Relaxed structures: Pt2Ni3Pb4

Biaxial strain was applied to Pt2Ni3Pb4 in the (0001) plane. Positive strain is tensile. The atoms and the rest of the lattice relaxed, so that the only stress is the imposed one.

Pt2Ni3Pb4 (P3m1), relaxed in r2SCAN+SOC:
{"group": "P3m1", "cell": {"a": 4.314, "c": 10.553}, "sites": [["Ni", "1a", 0, 0, 0.5016], ["Ni", "1a", 0, 0, 0.9987], ["Ni", "1b", "1/3", "2/3", 0.6238], ["Pb", "1b", "1/3", "2/3", 0.369], ["Pb", "1b", "1/3", "2/3", 0.8854], ["Pb", "1c", "2/3", "1/3", 0.116], ["Pb", "1c", "2/3", "1/3", 0.6085], ["Pt", "1a", 0, 0, 0.2475], ["Pt", "1a", 0, 0, 0.7512]]}

Pt2Ni3Pb4 (P3m1), -0.75% biaxial strain in the (0001) plane, relaxed in r2SCAN:
{"group": "P3m1", "cell": {"a": 4.292, "c": 10.616}, "sites": [["Ni", "1a", 0, 0, 0.5017], ["Ni", "1a", 0, 0, 0.9986], ["Ni", "1b", "1/3", "2/3", 0.625], ["Pb", "1b", "1/3", "2/3", 0.37], ["Pb", "1b", "1/3", "2/3", 0.8856], ["Pb", "1c", "2/3", "1/3", 0.1153], ["Pb", "1c", "2/3", "1/3", 0.607], ["Pt", "1a", 0, 0, 0.2472], ["Pt", "1a", 0, 0, 0.7514]]}

Pt2Ni3Pb4 (P3m1), -0.75% biaxial strain in the (0001) plane, relaxed in PBEsol:
{"group": "P3m1", "cell": {"a": 4.269, "c": 10.537}, "sites": [["Ni", "1a", 0, 0, 0.501], ["Ni", "1a", 0, 0, 0.9985], ["Ni", "1b", "1/3", "2/3", 0.6265], ["Pb", "1b", "1/3", "2/3", 0.3698], ["Pb", "1b", "1/3", "2/3", 0.8867], ["Pb", "1c", "2/3", "1/3", 0.1151], ["Pb", "1c", "2/3", "1/3", 0.6062], ["Pt", "1a", 0, 0, 0.2469], ["Pt", "1a", 0, 0, 0.7511]]}

Pt2Ni3Pb4 (P3m1), -0.75% biaxial strain in the (0001) plane, relaxed in r2SCAN+SOC:
{"group": "P3m1", "cell": {"a": 4.282, "c": 10.61}, "sites": [["Ni", "1a", 0, 0, 0.5013], ["Ni", "1a", 0, 0, 0.9988], ["Ni", "1b", "1/3", "2/3", 0.6245], ["Pb", "1b", "1/3", "2/3", 0.3698], ["Pb", "1b", "1/3", "2/3", 0.8854], ["Pb", "1c", "2/3", "1/3", 0.1157], ["Pb", "1c", "2/3", "1/3", 0.6075], ["Pt", "1a", 0, 0, 0.2473], ["Pt", "1a", 0, 0, 0.7515]]}

Pt2Ni3Pb4 (P3m1), -0.75% biaxial strain in the (0001) plane, relaxed in HSE06:
{"group": "P3m1", "cell": {"a": 4.267, "c": 10.634}, "sites": [["Ni", "1a", 0, 0, 0.5009], ["Ni", "1a", 0, 0, 0.9986], ["Ni", "1b", "1/3", "2/3", 0.6237], ["Pb", "1b", "1/3", "2/3", 0.3711], ["Pb", "1b", "1/3", "2/3", 0.8844], ["Pb", "1c", "2/3", "1/3", 0.1157], ["Pb", "1c", "2/3", "1/3", 0.6092], ["Pt", "1a", 0, 0, 0.2472], ["Pt", "1a", 0, 0, 0.7509]]}

Pt2Ni3Pb4 (P3m1), -1.5% biaxial strain in the (0001) plane, relaxed in r2SCAN:
{"group": "P3m1", "cell": {"a": 4.26, "c": 10.677}, "sites": [["Ni", "1a", 0, 0, 0.5013], ["Ni", "1a", 0, 0, 0.9987], ["Ni", "1b", "1/3", "2/3", 0.6261], ["Pb", "1b", "1/3", "2/3", 0.3707], ["Pb", "1b", "1/3", "2/3", 0.8856], ["Pb", "1c", "2/3", "1/3", 0.115], ["Pb", "1c", "2/3", "1/3", 0.6057], ["Pt", "1a", 0, 0, 0.247], ["Pt", "1a", 0, 0, 0.7517]]}

Pt2Ni3Pb4 (P3m1), -1.5% biaxial strain in the (0001) plane, relaxed in PBEsol:
{"group": "P3m1", "cell": {"a": 4.237, "c": 10.599}, "sites": [["Ni", "1a", 0, 0, 0.5007], ["Ni", "1a", 0, 0, 0.9986], ["Ni", "1b", "1/3", "2/3", 0.6276], ["Pb", "1b", "1/3", "2/3", 0.3705], ["Pb", "1b", "1/3", "2/3", 0.8867], ["Pb", "1c", "2/3", "1/3", 0.1147], ["Pb", "1c", "2/3", "1/3", 0.6049], ["Pt", "1a", 0, 0, 0.2467], ["Pt", "1a", 0, 0, 0.7515]]}

Pt2Ni3Pb4 (P3m1), -1.5% biaxial strain in the (0001) plane, relaxed in r2SCAN+SOC:
{"group": "P3m1", "cell": {"a": 4.249, "c": 10.673}, "sites": [["Ni", "1a", 0, 0, 0.5009], ["Ni", "1a", 0, 0, 0.9989], ["Ni", "1b", "1/3", "2/3", 0.6257], ["Pb", "1b", "1/3", "2/3", 0.3706], ["Pb", "1b", "1/3", "2/3", 0.8854], ["Pb", "1c", "2/3", "1/3", 0.1153], ["Pb", "1c", "2/3", "1/3", 0.6062], ["Pt", "1a", 0, 0, 0.247], ["Pt", "1a", 0, 0, 0.7519]]}

Pt2Ni3Pb4 (P3m1), -1.5% biaxial strain in the (0001) plane, relaxed in HSE06:
{"group": "P3m1", "cell": {"a": 4.235, "c": 10.692}, "sites": [["Ni", "1a", 0, 0, 0.5005], ["Ni", "1a", 0, 0, 0.9987], ["Ni", "1b", "1/3", "2/3", 0.6246], ["Pb", "1b", "1/3", "2/3", 0.3718], ["Pb", "1b", "1/3", "2/3", 0.8845], ["Pb", "1c", "2/3", "1/3", 0.1153], ["Pb", "1c", "2/3", "1/3", 0.608], ["Pt", "1a", 0, 0, 0.247], ["Pt", "1a", 0, 0, 0.7513]]}

Pt2Ni3Pb4 (P3m1), -2.25% biaxial strain in the (0001) plane, relaxed in r2SCAN:
{"group": "P3m1", "cell": {"a": 4.227, "c": 10.746}, "sites": [["Ni", "1a", 0, 0, 0.5008], ["Ni", "1a", 0, 0, 0.9987], ["Ni", "1b", "1/3", "2/3", 0.6278], ["Pb", "1b", "1/3", "2/3", 0.3714], ["Pb", "1b", "1/3", "2/3", 0.8857], ["Pb", "1c", "2/3", "1/3", 0.1146], ["Pb", "1c", "2/3", "1/3", 0.6041], ["Pt", "1a", 0, 0, 0.2467], ["Pt", "1a", 0, 0, 0.7521]]}

Pt2Ni3Pb4 (P3m1), -2.25% biaxial strain in the (0001) plane, relaxed in PBEsol:
{"group": "P3m1", "cell": {"a": 4.205, "c": 10.668}, "sites": [["Ni", "1a", 0, 0, 0.5002], ["Ni", "1a", 0, 0, 0.9987], ["Ni", "1b", "1/3", "2/3", 0.6293], ["Pb", "1b", "1/3", "2/3", 0.3711], ["Pb", "1b", "1/3", "2/3", 0.8867], ["Pb", "1c", "2/3", "1/3", 0.1143], ["Pb", "1c", "2/3", "1/3", 0.6032], ["Pt", "1a", 0, 0, 0.2464], ["Pt", "1a", 0, 0, 0.7518]]}

Pt2Ni3Pb4 (P3m1), -2.25% biaxial strain in the (0001) plane, relaxed in r2SCAN+SOC:
{"group": "P3m1", "cell": {"a": 4.217, "c": 10.743}, "sites": [["Ni", "1a", 0, 0, 0.5003], ["Ni", "1a", 0, 0, 0.999], ["Ni", "1b", "1/3", "2/3", 0.6276], ["Pb", "1b", "1/3", "2/3", 0.3713], ["Pb", "1b", "1/3", "2/3", 0.8854], ["Pb", "1c", "2/3", "1/3", 0.1149], ["Pb", "1c", "2/3", "1/3", 0.6045], ["Pt", "1a", 0, 0, 0.2467], ["Pt", "1a", 0, 0, 0.7523]]}

Pt2Ni3Pb4 (P3m1), -2.25% biaxial strain in the (0001) plane, relaxed in HSE06:
{"group": "P3m1", "cell": {"a": 4.202, "c": 10.757}, "sites": [["Ni", "1a", 0, 0, 0.5], ["Ni", "1a", 0, 0, 0.9987], ["Ni", "1b", "1/3", "2/3", 0.6261], ["Pb", "1b", "1/3", "2/3", 0.3725], ["Pb", "1b", "1/3", "2/3", 0.8846], ["Pb", "1c", "2/3", "1/3", 0.1149], ["Pb", "1c", "2/3", "1/3", 0.6065], ["Pt", "1a", 0, 0, 0.2468], ["Pt", "1a", 0, 0, 0.7517]]}

Pt2Ni3Pb4 (P3m1), -2.25% biaxial strain in the (0001) plane, other dimensions held, relaxed in r2SCAN:
{"group": "P3m1", "cell": {"a": 4.227, "c": 10.559}, "sites": [["Ni", "1a", 0, 0, 0.5005], ["Ni", "1a", 0, 0, 0.9988], ["Ni", "1b", "1/3", "2/3", 0.6272], ["Pb", "1b", "1/3", "2/3", 0.3706], ["Pb", "1b", "1/3", "2/3", 0.8869], ["Pb", "1c", "2/3", "1/3", 0.1143], ["Pb", "1c", "2/3", "1/3", 0.6047], ["Pt", "1a", 0, 0, 0.2468], ["Pt", "1a", 0, 0, 0.7519]]}

Pt2Ni3Pb4 (P3m1), -2.25% biaxial strain in the (0001) plane, other dimensions held, relaxed in PBEsol:
{"group": "P3m1", "cell": {"a": 4.205, "c": 10.481}, "sites": [["Ni", "1a", 0, 0, 0.5], ["Ni", "1a", 0, 0, 0.9987], ["Ni", "1b", "1/3", "2/3", 0.6284], ["Pb", "1b", "1/3", "2/3", 0.3704], ["Pb", "1b", "1/3", "2/3", 0.8879], ["Pb", "1c", "2/3", "1/3", 0.1142], ["Pb", "1c", "2/3", "1/3", 0.604], ["Pt", "1a", 0, 0, 0.2466], ["Pt", "1a", 0, 0, 0.7517]]}

Pt2Ni3Pb4 (P3m1), -2.25% biaxial strain in the (0001) plane, other dimensions held, relaxed in r2SCAN+SOC:
{"group": "P3m1", "cell": {"a": 4.217, "c": 10.553}, "sites": [["Ni", "1a", 0, 0, 0.5001], ["Ni", "1a", 0, 0, 0.999], ["Ni", "1b", "1/3", "2/3", 0.6269], ["Pb", "1b", "1/3", "2/3", 0.3705], ["Pb", "1b", "1/3", "2/3", 0.8867], ["Pb", "1c", "2/3", "1/3", 0.1147], ["Pb", "1c", "2/3", "1/3", 0.6051], ["Pt", "1a", 0, 0, 0.2468], ["Pt", "1a", 0, 0, 0.7521]]}

Pt2Ni3Pb4 (P3m1), -2.25% biaxial strain in the (0001) plane, other dimensions held, relaxed in HSE06:
{"group": "P3m1", "cell": {"a": 4.202, "c": 10.58}, "sites": [["Ni", "1a", 0, 0, 0.4998], ["Ni", "1a", 0, 0, 0.9988], ["Ni", "1b", "1/3", "2/3", 0.6259], ["Pb", "1b", "1/3", "2/3", 0.3717], ["Pb", "1b", "1/3", "2/3", 0.8858], ["Pb", "1c", "2/3", "1/3", 0.1147], ["Pb", "1c", "2/3", "1/3", 0.6067], ["Pt", "1a", 0, 0, 0.2468], ["Pt", "1a", 0, 0, 0.7516]]}
